Ca3Mn2CrO8 (P21)

The starting structure is that of Ca3Fe2TiO8 (P21), with Fe replaced by Mn, and Ti replaced by Cr.

Method
VASP relaxed the atoms and the lattice in PBE+U, with PBE PAW potentials (O, Ca_pv, Cr_pv, Mn_pv), a 520 eV cutoff, Gaussian smearing of 0.05 eV, U = 3.7 eV on Cr d, U = 3.9 eV on Mn d and 4×4×2 k-points along the computed cell's own vectors. r2SCAN was run once at that geometry, with no U, from the same starting spins. Its potential for Cr has the 3p shell in the core. The spins are collinear and spin–orbit coupling is left out, so no moment has an orbital part. An atom's moment is the part within a sphere round it, so the atoms' moments needn't add up to the cell's. In a test, such moments on V to Ni lay typically 0.2 to 0.4 μB from measured ordered moments. In a test, a search of spin orders like the one below ended with antiparallel spins for three in four known antiferromagnets, and with parallel ones for seven in eight ferromagnets.

Computing times, on virtual CPUs of a shared server
Method | k-points | Work | Runs | Total CPU time
PBE+U (VASP) | 4×4×2 | 1 cell of 28 atoms, relaxed | 6 | 6.2 h
r2SCAN (VASP) | 4×4×2 | 1 cell of 28 atoms, fixed geometry | 1 | 2.2 h
A total includes any relaxation, mostly from another method's geometry, and further runs for band edges, spin states, other properties or references, whose cells and meshes can differ.

The PBE+U formation energy is against the pure elements, each relaxed by the same method but with no U on Cr or Mn. It includes the fitted corrections of Wang et al. (2021) that the Materials Project uses: −0.687 eV for each O, −1.999 eV for each Cr and −1.668 eV for each Mn. In a test on known compounds, such values lay typically 0.05 eV per atom from measured enthalpies, and over 0.18 in one case of ten. It doesn't show whether the crystal is stable against other compounds.

Structure
The crystal is monoclinic (P21). Its 28-atom cell in POSCAR format:
Ca3Mn2CrO8
1.0
5.4656 0 0.007
0 5.4654 0
0.0064 0 11.301
O Ca Cr Mn
16 6 2 4
Direct
0.0245 0.7848 0.644
0.0388 0.7755 0.3569
0.9755 0.2848 0.356
0.9612 0.2755 0.6431
0.5328 0.7262 0.7006
0.5248 0.7166 0.3009
0.4672 0.2262 0.2994
0.4752 0.2166 0.6991
0.6381 0.6013 0.0001
0.3619 0.1013 0.9999
0.8143 0.0189 0.8457
0.8131 0.0173 0.1526
0.1857 0.5189 0.1543
0.1869 0.5173 0.8474
0.6592 0.9729 0.5037
0.3408 0.4729 0.4963
0.7652 0.4677 0.809
0.7649 0.4675 0.1908
0.2348 0.9677 0.191
0.2351 0.9675 0.8092
0.7654 0.5386 0.4997
0.2346 0.0386 0.5003
0.7455 0.9986 0.3342
0.2545 0.4986 0.6658
0.7018 0.948 0.9994
0.2982 0.448 0.0006
0.7413 0.9981 0.6652
0.2587 0.4981 0.3348

Spin moments in μB, in the same order of atoms:
PBE+U: −0.01 −0.02 −0.01 −0.02 −0.03 −0.03 −0.03 −0.03 −0.01 −0.01 −0.06 −0.05 −0.06 −0.05 −0.03 −0.03 0.01 0.01 0.01 0.01 0.01 0.01 2.86 2.86 3.88 3.88 3.16 3.16
r2SCAN: 0.03 0.03 0.03 0.03 0.01 0.01 0.01 0.01 0.04 0.04 0.00 0.00 0.00 0.00 0.03 0.03 0.02 0.02 0.02 0.02 0.01 0.01 2.77 2.77 3.70 3.70 2.97 2.97

Results
Property | Method and value
Net spin moment of the 28-atom cell | PBE+U gives 20.00 μB, r2SCAN gives 20.00 μB
Formation energy | PBE+U gives −2.617 eV/atom
Volume | PBE+U gives 12.06 Å³ per atom

In PBE+U the state given has parallel spins, and a gap at the computed k-points. Its spins started with sizes of 4 μB on Cr and 5 μB on Mn. The crystal was first relaxed from a start with parallel spins, and two other patterns of signs were then tried at that geometry. The first state is the one given. The nearest other had antiparallel spins that cancel, and lay 16 meV per atom of Cr or Mn above it. An order that wasn't tried may lie lower. The relaxation kept the symmetry of the atoms and their starting spins. Any distortions of under 0.02 Å were then averaged out.